Relaxed structures: ZrTi3O8

One point defect at a time was put into ZrTi3O8: O vacancy (site 8 of 8); Ti vacancy (site 2 of 3). The perfect cell has 24 atoms. Its lattice was held, and the atoms relaxed.

A neutral Ti vacancy (site 2 of 3) in ZrTi3O8 (Pm), 24-atom cell, spin-polarized, relaxed in r2SCAN:
23
Lattice="-6.0397 -3.7995 0.0049 6.0397 -3.7995 -0.0049 -0.1335 -3.7995 9.1923" pbc="T T T"
O -3.107 -3.8 0.735
O 2.548 -3.8 0.879
Ti -3.047 -5.661 1.397
Ti 2.993 -5.738 1.392
O -1.56 -5.739 2.25
O 4.479 -5.66 2.245
O 1.604 -5.886 2.513
O -4.436 -5.512 2.518
Ti 0.026 -5.631 3.411
O -0.1 -3.8 3.448
Ti 0.026 -1.969 3.411
O -0.412 -7.599 3.733
O 0.284 -9.379 5.241
O 0.284 -5.819 5.241
Ti -0.239 -7.599 5.613
O -1.932 -7.599 6.382
O -0.182 -3.8 6.647
O 0.861 -7.599 7.235
O 0.678 -3.8 7.523
Zr -3.147 -7.599 7.856
Zr 2.519 -7.599 8.103
O -2.848 -5.667 8.397
O 3.192 -5.732 8.392

A neutral Ti vacancy (site 2 of 3) in ZrTi3O8 (Pm), 24-atom cell, spin-polarized, relaxed in PBEsol:
23
Lattice="-6.0357 -3.7894 0 6.0357 -3.7894 0 -0.126 -3.7894 9.1654" pbc="T T T"
O -3.178 -3.789 0.779
O 2.486 -3.789 0.809
Ti -3.111 -5.664 1.39
Ti 2.925 -5.704 1.39
O -1.65 -5.783 2.29
O 4.385 -5.585 2.289
O 1.528 -5.813 2.494
O -4.507 -5.555 2.494
Ti -0.06 -5.608 3.392
O -0.218 -3.789 3.38
Ti -0.06 -1.97 3.392
O -0.34 -7.579 3.736
O 0.132 -9.417 5.228
O 0.132 -5.741 5.228
Ti -0.18 -7.579 5.62
O -1.809 -7.579 6.474
O -0.114 -3.789 6.637
O 1.178 -7.579 6.983
O 0.835 -3.789 7.449
Zr -3.107 -7.579 7.886
Zr 2.727 -7.579 8.044
O -2.73 -5.664 8.437
O 3.305 -5.704 8.437
